Relaxed structures: ZrTa4C5

One point defect at a time was put into ZrTa4C5: C vacancy (next to 5 Ta and 1 Zr); C vacancy (next to 6 Ta); Ta vacancy (site 1 of 2). The perfect cell has 30 atoms. Its lattice was held, and the atoms relaxed.

A neutral C vacancy (next to 5 Ta and 1 Zr) in ZrTa4C5 (C2/m), 30-atom cell, relaxed in PBE (VASP):
29
Lattice="-5.3006 -4.7913 0.0012 -5.3006 4.7913 0.0012 3.8565 0 -6.8149" pbc="T T T"
C -1.442 -4.781 -6.798
C -1.442 -1.607 -6.798
C -1.454 1.597 -6.805
Ta -2.816 -0.077 -6.176
Ta -2.816 3.272 -6.176
Ta -2.892 -3.194 -6.131
C -4.337 -1.583 -5.493
C 0.964 -0.014 -5.495
Ta -0.459 1.597 -4.79
Ta -0.514 -1.532 -4.738
Ta -5.815 -0.065 -4.737
C -1.855 -3.194 -4.122
C -1.864 -0.002 -4.122
C -1.864 3.196 -4.122
Zr -3.367 -1.587 -3.407
Zr -3.343 1.597 -3.376
Zr -3.367 4.782 -3.407
C -4.871 -3.194 -2.681
C -4.873 0.008 -2.712
C -4.873 3.186 -2.712
Ta -6.272 -1.568 -2.025
Ta -0.971 -0.029 -2.026
Ta -6.278 1.597 -2.028
C -2.416 -1.612 -1.3
C -7.716 0.015 -1.299
C -2.42 1.597 -1.337
Ta -3.918 -3.194 -0.736
Ta -3.88 -0.008 -0.684
Ta -3.88 3.202 -0.684

A neutral C vacancy (next to 6 Ta) in ZrTa4C5 (C2/m), 30-atom cell, relaxed in PBE (VASP):
{"group": "C2/m", "cell": {"a": 10.601, "b": 9.583, "c": 7.83, "beta": 119.52}, "sites": [["C", "4g", 0, 0.3322, 0], ["C", "4i", 0.1057, 0.5, 0.3989], ["C", "4i", 0.2022, 0, 0.8077], ["C", "8j", 0.1039, 0.1652, 0.3943], ["C", "8j", 0.2035, 0.3338, 0.8083], ["Ta", "4i", 0.0976, 0.5, 0.8988], ["Ta", "4i", 0.2097, 0, 0.3083], ["Ta", "8j", 0.1019, 0.1736, 0.8937], ["Ta", "8j", 0.202, 0.3328, 0.2983], ["Zr", "2c", 0, 0, 0.5], ["Zr", "4h", 0, 0.3314, 0.5]]}

A neutral Ta vacancy (site 1 of 2) in ZrTa4C5 (C2/m), 30-atom cell, relaxed in PBE (VASP):
29
Lattice="-5.3006 -4.7913 0.0012 -5.3006 4.7913 0.0012 3.8565 0 -6.8149" pbc="T T T"
C -1.473 -1.631 -6.796
C -1.473 1.631 -6.796
Ta -2.817 0 -6.175
Ta -2.985 -3.251 -6.136
Ta -2.985 3.251 -6.136
C -4.342 -1.6 -5.496
C -4.342 1.6 -5.496
C 0.953 0 -5.439
Ta -0.48 -1.568 -4.826
Ta -5.799 0 -4.849
Ta -0.48 1.568 -4.826
C -1.872 -3.204 -4.12
C -1.87 0 -4.108
C -1.872 3.204 -4.12
Zr -3.357 -1.584 -3.383
Zr -3.357 1.584 -3.383
Zr -8.662 0 -3.334
C -4.918 0 -2.796
C -4.872 -3.186 -2.692
C -4.872 3.186 -2.692
Ta -6.186 -1.545 -2.011
Ta -1.013 0 -1.969
Ta -6.186 1.545 -2.011
C -2.356 -1.648 -1.329
C -7.686 0 -1.302
C -2.356 1.648 -1.329
Ta -3.855 -3.116 -0.676
Ta -3.855 3.116 -0.676
C -0.017 0 -0.01
